Relaxed structures: Mo3Ni

In Mo3Ni, every Ni atom was replaced by Al, Cu or Ag. Each began in the structure of Mo3Ni, and the atoms and the lattice relaxed within its symmetry.

Mo3Ni (Pm-3m), relaxed in PBE (VASP):
{"group": "Pm-3m", "cell": {"a": 3.87}, "sites": [["Mo", "3c", 0, 0.5, 0.5], ["Ni", "1a", 0, 0, 0]]}

Mo3Ni (Pm-3m), relaxed in vdW-DF2 (SIESTA):
{"group": "Pm-3m", "cell": {"a": 3.958}, "sites": [["Mo", "3c", 0, 0.5, 0.5], ["Ni", "1a", 0, 0, 0]]}

Mo3Al (Pm-3m), relaxed in PBE (VASP):
{"group": "Pm-3m", "cell": {"a": 3.964}, "sites": [["Al", "1a", 0, 0, 0], ["Mo", "3c", 0, 0.5, 0.5]]}

Mo3Al (Pm-3m), relaxed in r2SCAN (our DFT code):
{"group": "Pm-3m", "cell": {"a": 3.952}, "sites": [["Al", "1a", 0, 0, 0], ["Mo", "3c", 0, 0.5, 0.5]]}

Mo3Al (Pm-3m), relaxed in vdW-DF2 (SIESTA):
{"group": "Pm-3m", "cell": {"a": 4.05}, "sites": [["Al", "1a", 0, 0, 0], ["Mo", "3c", 0, 0.5, 0.5]]}

Mo3Cu (Pm-3m), relaxed in PBE (VASP):
{"group": "Pm-3m", "cell": {"a": 3.894}, "sites": [["Cu", "1a", 0, 0, 0], ["Mo", "3c", 0, 0.5, 0.5]]}

Mo3Cu (Pm-3m), relaxed in r2SCAN (our DFT code):
{"group": "Pm-3m", "cell": {"a": 3.875}, "sites": [["Cu", "1a", 0, 0, 0], ["Mo", "3c", 0, 0.5, 0.5]]}

Mo3Cu (Pm-3m), relaxed in vdW-DF2 (SIESTA):
{"group": "Pm-3m", "cell": {"a": 3.984}, "sites": [["Cu", "1a", 0, 0, 0], ["Mo", "3c", 0, 0.5, 0.5]]}

Mo3Ag (Pm-3m), relaxed in vdW-DF2 (SIESTA):
{"group": "Pm-3m", "cell": {"a": 4.093}, "sites": [["Ag", "1a", 0, 0, 0], ["Mo", "3c", 0, 0.5, 0.5]]}

Mo3Al (Pm-3m), held on the lattice of Mo3Ni, relaxed in PBEsol (our DFT code):
{"group": "Pm-3m", "cell": {"a": 3.828}, "sites": [["Al", "1a", 0, 0, 0], ["Mo", "3c", 0, 0.5, 0.5]]}

Mo3Al (Pm-3m), held on the lattice of Mo3Ni, relaxed in PBE (VASP):
{"group": "Pm-3m", "cell": {"a": 3.87}, "sites": [["Al", "1a", 0, 0, 0], ["Mo", "3c", 0, 0.5, 0.5]]}

Mo3Al (Pm-3m), held on the lattice of Mo3Ni, relaxed in r2SCAN (our DFT code):
{"group": "Pm-3m", "cell": {"a": 3.851}, "sites": [["Al", "1a", 0, 0, 0], ["Mo", "3c", 0, 0.5, 0.5]]}

Mo3Al (Pm-3m), held on the lattice of Mo3Ni, relaxed in vdW-DF2 (SIESTA):
{"group": "Pm-3m", "cell": {"a": 3.958}, "sites": [["Al", "1a", 0, 0, 0], ["Mo", "3c", 0, 0.5, 0.5]]}
